Orthorhombic ScSn2BiO6 from first principles

ScSn2BiO6 was built from ScPb2SbO6 (Imm2) by replacing Sb by Bi, then replacing Pb by Sn.

PBE: plane-wave DFT (GPAW), gave the structure
SevenNet-0: machine-learned potential, relaxed for itself

Computing times, on virtual CPUs of a shared server
Method | k-points | One run
PBE (GPAW) | 6×6×6 | 2.9 min on 8 CPUs
SevenNet-0 | n/a | under 1 s on 1 CPU
One run is the wall time to compute the 10-atom cell from scratch, at fixed geometry with those k-points, plus any analysis of its bands, orbitals and charges, which differs between methods.

A machine-learned potential finds that this structure, once disturbed, distorts and gains at least 10 meV per atom. Spin-orbit coupling is left out of the properties listed below, though the crystal holds Bi.

The crystal is orthorhombic (Imm2). Its primitive cell in POSCAR format:
ScSn2BiO6
1.0
-4.124 -3.1237 -2.9863
4.124 -3.1237 2.9863
-4.124 3.1237 2.9863
O Sc Bi Sn
6 1 1 2
Direct
0.7068 0.9293 0.2225
0.7068 0.4844 0.7775
0.7098 0.9523 0.7574
0.2415 0.9801 0.7386
0.2415 0.5029 0.2614
0.1949 0.9523 0.2426
0.0516 0.0516 0
0.4933 0.9933 0.5
0.3826 0.6017 0.7809
0.8208 0.6017 0.2191

Sc has 6 O at 1.96 to 2.53 Å; Sn has 3 O at 2.20 to 2.34 Å; Bi has 6 O at 2.12 to 2.14 Å.

Property | PBE | SevenNet-0
Band gap (eV) | 0.34 | n/a
Formation energy (eV/atom) | −1.566 | −1.623
Volume per atom (Å³) | 15.39 | 15.63
Harmonic-mean electron mass (m_e) | 0.638 | n/a
Harmonic-mean hole mass (m_e) | 0.92 | n/a

In PBE the gap is indirect; the valence edge is mainly O p and Sn s; the conduction edge is mainly O p and Bi s. Local-orbital PBE in the program SIESTA disagrees on the band gap, giving 0.00 eV.

At 0 K, SevenNet-0 finds it unstable, with imaginary vibration at the zone centre (down to 70i cm⁻¹).